Trigonal NaLi2AcBi2 from first principles

NaLi2AcBi2 was modelled from NaLi2AcSb2 (P-3m1) by replacing Sb by Bi.

VASP relaxed the cell in PBEsol, with PBE PAW potentials (Li_sv, Na_pv, Bi_d, Ac), a 520 eV cutoff, Gaussian smearing of 0.02 eV. A copy was also relaxed with the hybrid HSE06 (VASP), the machine-learned potential PET-OMat-S and r2SCAN (VASP).

Computing times, on virtual CPUs of a shared Intel Xeon server
Method | k-points | One run
PBEsol (VASP) | 6×6×4 | 72 s on 1 CPU
r2SCAN (VASP) | 6×6×4 | 2.7 min on 1 CPU
mBEEF (VASP) | 6×6×4 | 3.8 min on 1 CPU
B1WC (VASP) | 4×4×2 | 3.7 min on 8 CPUs
HSE06 (VASP) | 4×4×2 | 1.8 min on 12 CPUs
PET-OMat-S | n/a | under 1 s on 1 CPU
One run is the wall time to compute the 6-atom cell from scratch, at fixed geometry with those k-points, plus any analysis of its bands, orbitals and charges, which differs between methods. Semilocal runs correct the energies, forces and stresses of B1WC (VASP) and HSE06 (VASP) for a coarse k-mesh, and a single run's time leaves them out.

Spin-orbit coupling is left out of the properties listed below, though the crystal holds Ac and Bi. The HSE06 k-mesh is coarse, which can put its gap about 0.05 eV off.

{"space_group": "P-3m1 (No. 164)", "abc_angstrom": [4.845, 4.845, 7.827], "angles": [90, 90, 120], "sites": [["Li", "2d", 0.3333, 0.6667, 0.1517], ["Na", "1a", 0, 0, 0], ["Bi", "2d", 0.6667, 0.3333, 0.2449], ["Ac", "1b", 0, 0, 0.5]]}

At 0 K, PBEsol finds no imaginary vibration at the zone centre.

Property | PBEsol | HSE06 | PET-OMat-S | r2SCAN
Band gap (eV) | 0.25 | 0.68 | n/a | 0.66
Formation energy (eV/atom) | −0.723 | −0.856 | −0.677 | −0.882
Volume per atom (Å³) | 26.52 | 27.15 | 27.69 | 27.29
Bulk modulus (GPa) | 36 | n/a | 32 | n/a
Harmonic-mean electron mass (m_e) | n/a | 0.381 | n/a | 0.407
Harmonic-mean hole mass (m_e) | n/a | 0.18 | n/a | 0.21
Shear modulus (GPa) | 28 | n/a | 25 | n/a
Debye temperature from elasticity (K) | 219 | n/a | 209 | n/a
Highest TO phonon at Γ (cm⁻¹) | 320 | n/a | 304 | n/a